Relaxed structures: Cu2CdGeS3Te

In Cu2CdGeS3Te, one Cu atom in 8 was replaced by Mn, Pd or Pb. All runs used one cell of 32 atoms, in which the atoms and the lattice relaxed.

Cu2CdGeS3Te (Cm), relaxed in r2SCAN:
{"group": "Cm", "cell": {"a": 8.034, "b": 7.993, "c": 6.672, "beta": 125.59}, "sites": [["Cd", "2a", 0.0109, 0.5, 0.5448], ["Cu", "4b", 0.499, 0.2767, 0.9995], ["Ge", "2a", 0.0334, 0, 0.5326], ["S", "2a", 0.1206, 0, 0.2649], ["S", "4b", 0.1515, 0.2245, 0.7922], ["Te", "2a", 0.1415, 0.5, 0.2398]]}

Mn substituting for Cu in Cu2CdGeS3Te (Cm), 1 in 8, spin-polarized, relaxed in r2SCAN:
32
Lattice="8.0522 0.0067 -0.019 -3.8934 8.061 5.4988 -3.9068 -8.0534 5.4782" pbc="T T T"
Cd 2.163 0.059 2.529
Ge 5.968 0.05 2.573
S 4.211 0.027 4.041
S 0.149 3.965 3.993
S 0.179 -4.023 4.058
Te 3.957 -4.006 4.163
Te -0.056 0.021 4.194
Te 3.964 4.031 4.163
Cu 4.139 6.268 5.413
Cu -3.888 -6.248 5.46
Cu 0.146 -5.815 5.493
Cu 0.137 -2.211 5.469
Cu -3.892 -1.783 5.475
Cu 4.142 1.821 5.478
Cu 0.107 2.236 5.515
Mn 0.117 5.787 5.515
S 2.141 -6.218 6.589
S -1.892 -5.871 6.583
S -1.895 -2.185 6.584
S 2.133 -1.812 6.596
S 2.12 1.831 6.626
S -1.92 2.215 6.642
S -1.985 5.882 6.699
S 2.184 6.232 6.674
Cd 2.229 -4.018 7.914
Cd -1.696 -0.014 7.926
Ge -1.952 -4.029 7.988
Ge 2.048 -0.003 8.017
Cd 2.301 3.993 8.012
Ge -1.977 4.007 8.082
S 0.31 0.024 9.507
Te -3.934 0.054 9.612

Mn substituting for Cu in Cu2CdGeS3Te (Cm), 1 in 8, spin-polarized, relaxed in PBEsol:
32
Lattice="7.9633 0.013 -0.0173 -3.843 7.9452 5.451 -3.8689 -7.9522 5.4427" pbc="T T T"
Cd 2.144 0.02 2.488
Ge 5.917 0.03 2.542
S 0.139 -3.973 4.045
S 4.159 0.019 4.01
S 0.14 3.953 4.003
Te 3.899 -3.958 4.149
Te 3.912 3.971 4.142
Te -0.038 0.028 4.178
Cu -3.844 -6.18 5.431
Cu 0.142 -2.188 5.437
Cu -3.842 -1.76 5.436
Cu 4.109 6.187 5.379
Cu 0.148 -5.728 5.468
Cu -3.852 1.764 5.454
Cu 0.124 2.233 5.479
Mn 0.135 5.726 5.476
S 2.121 -6.125 6.534
S -1.873 -5.807 6.526
S -1.873 -2.16 6.525
S 2.117 -1.806 6.531
S 2.11 1.823 6.549
S -1.889 2.154 6.567
S -1.923 5.79 6.569
S 2.153 6.125 6.565
Ge -1.956 -3.985 7.946
Cd 2.206 -3.963 7.881
Cd -1.698 -0.022 7.892
Cd 2.254 3.955 7.94
Ge 2.039 0 7.965
Ge -1.97 3.954 8.008
S 0.295 0.015 9.448
Te -3.888 0.025 9.598

Pd substituting for Cu in Cu2CdGeS3Te (Cm), 1 in 8, relaxed in r2SCAN:
32
Lattice="8.0389 0.0424 -0.017 -3.8499 7.9398 5.5212 -3.9346 -7.944 5.4672" pbc="T T T"
S 6.141 -1.664 1.219
Cd 2.15 -0.019 2.516
Ge 5.988 0.107 2.614
S 0.106 3.878 3.863
S 0.114 -3.987 4.032
S 4.216 0.082 4.028
Te 3.87 -3.916 4.164
Te -0.047 0.078 4.242
Te 3.891 4.06 4.18
Cu 0.1 -5.791 5.43
Cu -3.912 -6.177 5.466
Cu 0.102 -2.192 5.456
Cu 4.14 -1.701 5.465
Cu -3.868 1.818 5.505
Cu 0.173 2.345 5.541
Pd 0.448 5.502 5.489
Cu -3.793 6.236 5.547
S 2.088 -6.124 6.578
S -1.915 -5.796 6.577
S -1.922 -2.18 6.601
S 2.105 -1.715 6.593
S 2.159 1.856 6.656
S -1.891 2.212 6.661
S -1.886 5.753 6.69
Cd 2.098 -3.925 7.888
Ge -2.013 -3.996 7.985
Cd -1.747 0.001 7.988
Cd 2.222 4.049 8.005
Ge 2.086 0.041 8.054
Ge -1.995 3.993 8.093
S 0.325 0.052 9.487
Te -3.939 -0.111 9.707

Pd substituting for Cu in Cu2CdGeS3Te (Cm), 1 in 8, relaxed in PBEsol:
32
Lattice="7.9602 0.037 -0.0273 -3.8242 7.8525 5.49 -3.8981 -7.8613 5.45" pbc="T T T"
Cd 2.104 -0.009 2.513
Ge 5.924 0.085 2.58
S 0.088 3.845 3.861
S 0.071 -3.948 4.019
S 4.151 0.069 4.009
Te 3.837 -3.882 4.162
Te -0.05 0.084 4.248
Te 3.858 4.016 4.176
Cu 0.11 -5.724 5.405
Cu 0.108 -2.183 5.431
Cu -3.865 -6.123 5.451
Cu -3.855 -1.718 5.465
Cu -3.821 1.783 5.473
Cu 0.168 2.341 5.528
Pd 0.348 5.433 5.515
Cu -3.738 6.182 5.509
S 2.077 -6.052 6.519
S -1.885 -5.76 6.526
S 2.087 -1.733 6.531
S -1.896 -2.14 6.551
S 2.146 1.842 6.582
S -1.87 2.164 6.606
S -1.852 5.711 6.637
S 2.267 6.178 6.642
Cd 2.066 -3.899 7.855
Cd 2.153 4.002 7.932
Ge -2 -3.959 7.951
Cd -1.758 -0.004 7.954
Ge 2.056 0.031 8.003
Ge -1.999 3.945 8.055
S 0.292 0.047 9.444
Te -3.908 -0.129 9.69

Pb substituting for Cu in Cu2CdGeS3Te (Cm), 1 in 8, relaxed in r2SCAN:
32
Lattice="8.1247 0.0624 0.0206 -3.8457 8.0594 5.6807 -3.9706 -7.9829 5.4794" pbc="T T T"
S 6.423 -1.596 1.557
Cd 2.202 0.127 2.68
Ge 6.139 0.266 2.781
S 0.088 3.654 3.652
S 0.215 -4.06 4.18
Te 3.949 -3.856 4.185
S 4.311 0.208 4.155
Te 3.916 4.212 4.217
Te -0.001 0.08 4.401
Cu 4.185 -6.1 5.479
Cu 0.16 -5.932 5.526
Cu 4.212 -1.639 5.53
Cu 0.15 -2.222 5.553
Cu 4.207 2.031 5.592
Cu 4.225 6.438 5.623
Cu 0.162 2.279 5.721
Pb 0.369 5.344 5.879
S -1.892 -5.828 6.57
S -1.924 -2.144 6.62
S 2.156 -1.652 6.606
S 2.156 -6.101 6.66
S 2.207 2.127 6.78
S -1.914 2.332 6.773
S -2.105 5.966 7.007
Cd 2.064 -3.832 7.859
Ge -2.009 -4.004 7.955
Cd -1.681 0.039 8.075
Ge 2.108 0.162 8.16
Ge -1.973 4.062 8.311
Cd -5.663 4.04 8.362
S 0.302 0.204 9.678
Te -3.879 -0.031 9.801

Pb substituting for Cu in Cu2CdGeS3Te (Cm), 1 in 8, relaxed in PBEsol:
32
Lattice="8.0348 0.0728 0.0168 -3.795 8.0017 5.6331 -3.9397 -7.9292 5.4239" pbc="T T T"
S 6.348 -1.566 1.51
Cd 2.179 0.117 2.635
Ge 6.076 0.295 2.758
S 0.051 3.557 3.642
S 4.239 0.226 4.133
S 0.188 -4.026 4.158
Te 3.912 -3.798 4.166
Te 3.868 4.196 4.233
Te 0.026 0.056 4.385
Cu 4.125 -6.033 5.419
Cu 0.14 -5.883 5.461
Cu 0.159 -2.227 5.528
Cu 4.175 -1.602 5.477
Cu 4.182 2.015 5.549
Cu 4.18 6.422 5.554
Cu 0.188 2.264 5.655
Pb 0.369 5.271 5.821
S -1.891 -5.817 6.482
S -1.898 -2.109 6.546
S 2.146 -1.629 6.547
S 2.12 -6.018 6.562
S 2.206 2.11 6.73
S -1.874 2.288 6.678
S -2.078 5.956 6.904
Cd 1.996 -3.795 7.803
Ge -2.007 -3.989 7.888
Cd -1.677 0.042 7.967
Ge 2.076 0.17 8.097
Ge -1.948 4.038 8.222
Cd -5.6 4.037 8.28
S 0.272 0.236 9.586
Te -3.84 -0.027 9.705
